Relaxed structures from a DFT study of interstitial Li in ZnSe (F-43m)

They can include metastable forms and reference structures, such as a clean host or a free molecule. Learned potentials proposed many of the starting structures, and made any amorphous part.

A periodic cell (LiSe27Zn27, charge +1), relaxed in r2SCAN:
55
Lattice="-8.4998 0 8.4998 0 8.4998 8.4998 -8.4998 8.4998 0" pbc="T T T"
Zn -2.795 2.795 0.042
Zn -0.049 0.051 0.051
Zn -5.67 5.669 0.08
Zn -2.787 0.05 2.788
Zn -5.664 2.845 2.845
Zn -0.044 2.793 2.795
Zn -8.493 5.67 2.846
Zn -2.844 5.665 2.845
Zn -5.67 8.491 2.848
Se -4.252 4.247 4.256
Se -7.081 7.074 4.256
Se -9.915 9.91 4.268
Zn -5.665 0.081 5.668
Zn -8.492 2.844 5.671
Zn -2.843 2.845 5.667
Zn -11.262 5.665 5.669
Zn -5.667 5.667 5.669
Zn -0.08 5.671 5.673
Zn -8.491 8.49 5.667
Zn -2.846 8.492 5.67
Zn -5.67 11.262 5.669
Se -7.081 4.248 7.084
Se -9.907 7.086 7.095
Se -4.252 7.075 7.084
Se -12.738 9.922 7.098
Se -7.093 9.902 7.095
Se -9.927 12.736 7.097
Zn -5.671 2.845 8.493
Zn -8.492 5.665 8.492
Zn -2.846 5.671 8.495
Zn -11.328 8.505 8.505
Zn -5.665 8.49 8.492
Zn -8.504 11.331 8.504
Se -9.917 4.259 9.92
Se -12.74 7.089 9.929
Se -7.094 7.088 9.91
Se -15.568 9.912 9.923
Se -9.917 9.914 9.919
Se -4.265 9.911 9.917
Se -12.743 12.736 9.912
Se -7.093 12.735 9.929
Se -9.917 15.565 9.921
Zn -5.67 5.666 11.261
Zn -8.506 8.507 11.329
Zn -11.332 11.332 11.332
Se -9.926 7.09 12.742
Se -12.742 9.905 12.744
Se -7.094 9.922 12.741
Se -15.598 12.728 12.742
Se -9.909 12.735 12.744
Se -12.736 15.588 12.74
Li -14.175 14.192 14.164
Se -9.92 9.912 15.571
Se -12.738 12.728 15.6
Se -15.597 15.591 15.603

A periodic cell (LiSe27Zn27, charge +1), relaxed in r2SCAN:
55
Lattice="-8.4998 0 8.4998 0 8.4998 8.4998 -8.4998 8.4998 0" pbc="T T T"
Zn -2.823 2.824 0.002
Zn -5.678 5.678 0.003
Zn -8.499 8.5 0.002
Zn -2.822 0.001 2.824
Zn -5.661 2.84 2.839
Zn 0.001 2.824 2.825
Zn -8.5 5.678 2.824
Zn -2.836 5.665 2.837
Zn -5.677 8.499 2.825
Se -9.921 9.916 4.248
Se -4.248 4.247 4.252
Se -7.079 7.072 4.25
Zn -8.501 8.502 5.627
Zn -8.5 2.823 5.678
Zn -2.837 2.84 5.662
Zn -5.663 5.665 5.664
Zn -14.175 8.501 5.679
Zn -2.822 8.5 5.678
Zn -8.5 14.177 5.68
Zn -11.24 5.758 5.759
Zn -5.758 11.242 5.758
Se -7.078 4.241 7.081
Se -9.869 7.122 7.133
Se -4.246 7.072 7.082
Se -12.751 9.918 7.08
Se -7.125 9.866 7.129
Se -9.923 12.747 7.081
Zn -5.677 2.825 8.502
Zn -8.501 5.623 8.501
Zn -2.824 5.678 8.503
Zn -11.374 8.503 8.502
Zn -5.624 8.501 8.502
Zn -8.501 11.373 8.501
Se -9.919 4.241 9.923
Se -12.751 7.073 9.922
Se -7.133 7.125 9.871
Se -15.583 9.91 9.918
Se -9.877 9.871 9.879
Se -4.245 9.916 9.925
Se -12.751 12.743 9.944
Se -7.077 12.746 9.925
Se -9.915 15.58 9.918
Zn -5.76 5.762 11.244
Zn -11.247 11.248 11.247
Zn -8.503 8.505 11.376
Se -9.918 7.072 12.754
Se -12.75 9.932 12.753
Se -7.075 9.916 12.755
Se -15.557 12.743 12.751
Se -9.939 12.743 12.753
Li -12.754 12.757 12.762
Se -12.748 15.55 12.753
Se -9.914 9.908 15.588
Se -12.749 12.742 15.561
Se -15.582 15.58 15.586

A periodic cell (LiSe64Zn64, charge +1), relaxed in r2SCAN:
129
Lattice="-11.333 0 11.333 0 11.333 11.333 -11.333 11.333 0" pbc="T T T"
Zn -0.05 0.052 0.05
Zn -2.834 2.835 0.009
Zn -5.621 5.623 0.046
Zn -8.5 8.501 0.093
Zn -2.833 0.009 2.833
Zn -5.658 2.835 2.833
Zn -0.009 2.835 2.834
Zn -8.494 5.665 2.846
Zn -2.834 5.658 2.833
Zn -11.336 8.506 2.846
Zn -5.662 8.496 2.846
Zn -8.504 11.338 2.847
Se -4.25 4.249 4.251
Se -7.081 7.082 4.252
Se -9.916 9.916 4.252
Se -12.749 12.748 4.25
Zn -5.617 0.052 5.617
Zn -0.048 5.623 5.62
Zn -8.495 2.848 5.662
Zn -2.833 2.835 5.658
Zn -11.33 5.672 5.67
Zn -5.667 5.668 5.667
Zn -14.154 8.506 5.664
Zn -8.499 8.502 5.67
Zn -2.847 8.497 5.662
Zn -11.333 11.334 5.667
Zn -5.67 11.333 5.669
Zn -8.505 14.155 5.664
Se -7.082 4.25 7.083
Se -9.916 7.083 7.084
Se -4.251 7.082 7.082
Se -12.748 9.916 7.083
Se -7.083 9.916 7.084
Se -9.917 12.747 7.083
Se -15.578 12.752 7.088
Se -12.753 15.578 7.087
Zn -8.498 0.096 8.499
Zn -11.337 2.847 8.504
Zn -5.662 2.848 8.495
Zn -14.154 5.664 8.506
Zn -8.5 5.672 8.499
Zn -2.846 5.665 8.494
Zn -16.907 8.499 8.5
Zn -11.33 8.502 8.5
Zn -5.67 8.502 8.499
Zn -0.094 8.501 8.501
Zn -14.153 11.337 8.496
Zn -8.5 11.332 8.5
Zn -2.847 11.339 8.503
Zn -11.337 14.154 8.495
Zn -5.664 14.155 8.505
Zn -8.501 16.909 8.5
Se -9.916 4.25 9.917
Se -12.748 7.082 9.918
Se -7.083 7.084 9.916
Se -15.57 9.924 9.928
Se -9.916 9.916 9.916
Se -4.251 9.917 9.917
Se -12.749 12.748 9.916
Se -7.082 12.747 9.918
Se -18.404 12.761 9.928
Se -15.583 15.583 9.916
Se -9.927 15.568 9.927
Se -12.762 18.404 9.928
Zn -8.505 2.848 11.337
Zn -11.333 5.668 11.332
Zn -5.67 5.672 11.33
Zn -14.153 8.496 11.337
Zn -8.5 8.502 11.329
Zn -2.847 8.507 11.336
Zn -16.99 11.341 11.341
Zn -11.33 11.332 11.33
Zn -5.667 11.334 11.333
Zn -14.166 14.169 11.33
Zn -8.495 14.154 11.336
Zn -11.34 16.992 11.341
Se -12.749 4.249 12.749
Se -9.917 7.082 12.748
Se -12.749 9.915 12.749
Se -7.083 9.916 12.749
Se -9.916 12.748 12.749
Se -4.25 12.748 12.75
Se -18.417 15.583 12.749
Se -15.584 18.417 12.749
Se -15.579 7.086 12.754
Se -18.405 9.925 12.763
Se -21.245 12.753 12.755
Se -15.58 12.752 12.752
Se -12.752 15.58 12.753
Se -7.087 15.578 12.753
Se -9.926 18.404 12.763
Se -12.753 21.244 12.754
Zn -8.506 5.665 14.153
Zn -11.338 8.496 14.153
Zn -5.664 8.506 14.154
Zn -14.166 11.333 14.166
Zn -8.496 11.338 14.153
Zn -17.003 14.169 14.166
Zn -11.331 14.169 14.166
Zn -14.167 17.005 14.166
Se -12.754 7.087 15.579
Se -15.583 9.916 15.584
Se -9.927 9.925 15.57
Se -18.417 12.749 15.584
Se -12.752 12.752 15.581
Se -7.088 12.752 15.578
Se -21.246 15.579 15.581
Se -15.58 15.58 15.58
Se -9.916 15.583 15.584
Se -18.407 18.404 15.571
Se -12.749 18.417 15.584
Se -15.579 21.244 15.58
Zn -8.501 8.5 16.907
Zn -11.341 11.342 16.991
Zn -14.167 14.169 17.002
Zn -16.992 16.992 16.992
Se -12.762 9.925 18.406
Se -15.583 12.749 18.417
Se -9.927 12.761 18.405
Se -18.406 15.569 18.407
Se -12.749 15.583 18.417
Se -21.26 18.403 18.407
Se -15.57 18.404 18.407
Se -18.404 21.258 18.405
Li -19.836 19.849 19.829
Se -12.754 12.753 21.245
Se -15.58 15.579 21.246
Se -18.407 18.403 21.259
Se -21.26 21.259 21.262

A periodic cell (LiSe27Zn27, charge +1), relaxed in HSE06:
55
Lattice="-8.4998 0 8.4998 0 8.4998 8.4998 -8.4998 8.4998 0" pbc="T T T"
Zn -0.042 0.043 0.043
Zn -2.803 2.803 0.035
Zn -5.67 5.67 0.087
Zn -2.795 0.043 2.796
Zn -5.665 2.844 2.844
Zn -0.037 2.801 2.802
Zn -8.493 5.672 2.845
Zn -2.843 5.664 2.844
Zn -5.671 8.493 2.845
Se -4.251 4.245 4.254
Se -7.08 7.075 4.255
Se -9.915 9.911 4.264
Zn -5.667 0.09 5.668
Zn -8.493 2.843 5.672
Zn -2.842 2.844 5.666
Zn -11.252 5.667 5.669
Zn -5.668 5.666 5.669
Zn -0.088 5.671 5.672
Zn -8.492 8.491 5.666
Zn -2.844 8.494 5.672
Zn -5.669 11.255 5.669
Se -7.083 4.244 7.085
Se -9.908 7.088 7.098
Se -4.253 7.076 7.084
Se -12.738 9.922 7.098
Se -7.093 9.901 7.096
Se -9.926 12.735 7.098
Zn -5.672 2.843 8.495
Zn -8.493 5.664 8.493
Zn -2.844 5.673 8.494
Zn -11.329 8.506 8.508
Zn -5.664 8.492 8.493
Zn -8.504 11.331 8.506
Se -9.918 4.254 9.919
Se -12.739 7.088 9.93
Se -7.095 7.089 9.909
Se -15.574 9.911 9.922
Se -9.917 9.913 9.919
Se -4.261 9.911 9.918
Se -12.74 12.735 9.911
Se -7.093 12.735 9.93
Se -9.917 15.568 9.921
Zn -5.669 5.668 11.252
Zn -8.506 8.507 11.329
Zn -11.332 11.33 11.332
Se -9.927 7.09 12.742
Se -12.742 9.902 12.744
Se -7.095 9.922 12.741
Se -9.908 12.734 12.743
Se -12.746 15.58 12.75
Se -15.589 12.74 12.752
Li -14.173 14.191 14.165
Se -9.918 9.912 15.577
Se -12.748 12.74 15.591
Se -15.587 15.581 15.591

A periodic cell (LiSe27Zn27, net moment 1 μB), relaxed in HSE06:
55
Lattice="-8.4998 0 8.4998 0 8.4998 8.4998 -8.4998 8.4998 0" pbc="T T T"
Zn -0.04 0.039 0.042
Zn -2.807 2.806 0.03
Zn -5.672 5.671 0.083
Zn -2.796 0.038 2.798
Zn -5.666 2.842 2.842
Zn -0.032 2.803 2.807
Zn -8.495 5.672 2.842
Zn -2.842 5.665 2.843
Zn -5.672 8.495 2.842
Se -4.251 4.245 4.254
Se -7.081 7.076 4.254
Se -9.917 9.913 4.263
Zn -5.666 0.078 5.669
Zn -8.495 2.842 5.67
Zn -2.841 2.842 5.668
Zn -11.257 5.667 5.666
Zn -5.668 5.667 5.669
Zn -0.082 5.671 5.674
Zn -8.495 8.493 5.665
Zn -2.841 8.496 5.673
Zn -5.67 11.255 5.669
Se -7.083 4.244 7.085
Se -9.908 7.088 7.097
Se -4.252 7.076 7.084
Se -12.741 9.922 7.095
Se -7.096 9.899 7.097
Se -9.928 12.735 7.098
Zn -5.67 2.841 8.496
Zn -8.494 5.665 8.494
Zn -2.841 5.672 8.497
Zn -11.332 8.507 8.505
Zn -5.664 8.495 8.495
Zn -8.505 11.332 8.506
Se -9.917 4.253 9.919
Se -12.739 7.088 9.93
Se -7.094 7.088 9.909
Se -15.576 9.914 9.92
Se -9.917 9.911 9.919
Se -4.259 9.914 9.919
Se -12.74 12.735 9.909
Se -7.094 12.735 9.931
Se -9.917 15.569 9.92
Zn -5.667 5.668 11.258
Zn -8.504 8.507 11.332
Zn -11.332 11.332 11.331
Se -9.927 7.09 12.742
Se -12.74 9.9 12.742
Se -7.092 9.921 12.744
Se -9.907 12.734 12.742
Se -12.742 15.58 12.745
Se -15.587 12.74 12.753
Li -14.174 14.192 14.165
Se -9.917 9.914 15.578
Se -12.751 12.741 15.588
Se -15.592 15.582 15.596

A periodic cell (LiSe27Zn27, charge +1), relaxed in DD-RSH-CAM:
55
Lattice="-8.4998 0 8.4998 0 8.4998 8.4998 -8.4998 8.4998 0" pbc="T T T"
Zn -0.036 0.036 0.037
Zn -2.808 2.807 0.03
Zn -5.67 5.669 0.092
Zn -2.801 0.036 2.802
Zn -5.664 2.843 2.843
Zn -0.031 2.806 2.807
Zn -8.493 5.671 2.845
Zn -2.842 5.663 2.844
Zn -5.671 8.492 2.844
Se -4.251 4.246 4.254
Se -7.08 7.076 4.255
Se -9.916 9.911 4.263
Zn -5.667 0.095 5.668
Zn -8.494 2.842 5.672
Zn -2.842 2.843 5.666
Zn -11.248 5.666 5.669
Zn -5.668 5.665 5.669
Zn -0.092 5.67 5.672
Zn -8.492 8.491 5.665
Zn -2.843 8.493 5.673
Zn -5.669 11.25 5.669
Se -7.083 4.245 7.085
Se -9.907 7.09 7.099
Se -4.252 7.077 7.084
Se -12.736 9.923 7.1
Se -7.095 9.901 7.097
Se -9.927 12.734 7.1
Zn -5.672 2.842 8.495
Zn -8.493 5.663 8.494
Zn -2.843 5.672 8.495
Zn -11.328 8.506 8.509
Zn -5.664 8.492 8.493
Zn -8.505 11.329 8.507
Se -9.918 4.254 9.919
Se -12.737 7.09 9.931
Se -7.097 7.091 9.908
Se -15.575 9.912 9.922
Se -9.917 9.914 9.919
Se -4.26 9.912 9.918
Se -12.739 12.734 9.91
Se -7.095 12.734 9.93
Se -9.917 15.57 9.92
Zn -5.669 5.667 11.248
Zn -8.507 8.508 11.328
Zn -11.331 11.328 11.331
Se -9.928 7.093 12.74
Se -12.74 9.902 12.743
Se -7.097 9.923 12.739
Se -9.907 12.733 12.741
Se -15.583 12.747 12.757
Se -12.752 15.575 12.756
Li -14.173 14.19 14.165
Se -9.918 9.913 15.578
Se -12.754 12.747 15.585
Se -15.581 15.577 15.585

A periodic cell (LiSe27Zn27, net moment 1 μB), relaxed in DD-RSH-CAM:
55
Lattice="-8.4998 0 8.4998 0 8.4998 8.4998 -8.4998 8.4998 0" pbc="T T T"
Zn -0.034 0.032 0.036
Zn -2.813 2.811 0.025
Zn -5.672 5.671 0.087
Zn -2.802 0.031 2.804
Zn -5.665 2.841 2.842
Zn -0.026 2.808 2.813
Zn -8.496 5.672 2.842
Zn -2.841 5.664 2.843
Zn -5.673 8.495 2.841
Se -4.251 4.246 4.254
Se -7.081 7.076 4.254
Se -9.917 9.914 4.261
Zn -5.666 0.081 5.669
Zn -8.495 2.84 5.671
Zn -2.84 2.841 5.668
Zn -11.253 5.667 5.666
Zn -5.668 5.666 5.669
Zn -0.086 5.671 5.674
Zn -8.495 8.493 5.664
Zn -2.841 8.496 5.673
Zn -5.67 11.25 5.669
Se -7.083 4.245 7.085
Se -9.907 7.09 7.099
Se -4.252 7.077 7.084
Se -12.74 9.923 7.096
Se -7.098 9.898 7.099
Se -9.929 12.734 7.1
Zn -5.67 2.84 8.497
Zn -8.494 5.663 8.495
Zn -2.841 5.672 8.498
Zn -11.332 8.507 8.505
Zn -5.663 8.494 8.496
Zn -8.505 11.331 8.507
Se -9.918 4.252 9.919
Se -12.737 7.091 9.932
Se -7.096 7.091 9.908
Se -15.577 9.915 9.92
Se -9.917 9.911 9.919
Se -4.258 9.914 9.919
Se -12.739 12.734 9.908
Se -7.096 12.734 9.932
Se -9.917 15.571 9.92
Zn -5.667 5.668 11.254
Zn -8.504 8.507 11.332
Zn -11.331 11.33 11.33
Se -9.928 7.092 12.74
Se -12.738 9.899 12.74
Se -7.093 9.923 12.743
Se -9.905 12.733 12.74
Se -12.747 15.575 12.75
Se -15.582 12.747 12.759
Li -14.174 14.191 14.165
Se -9.918 9.915 15.58
Se -12.757 12.748 15.582
Se -15.587 15.577 15.59
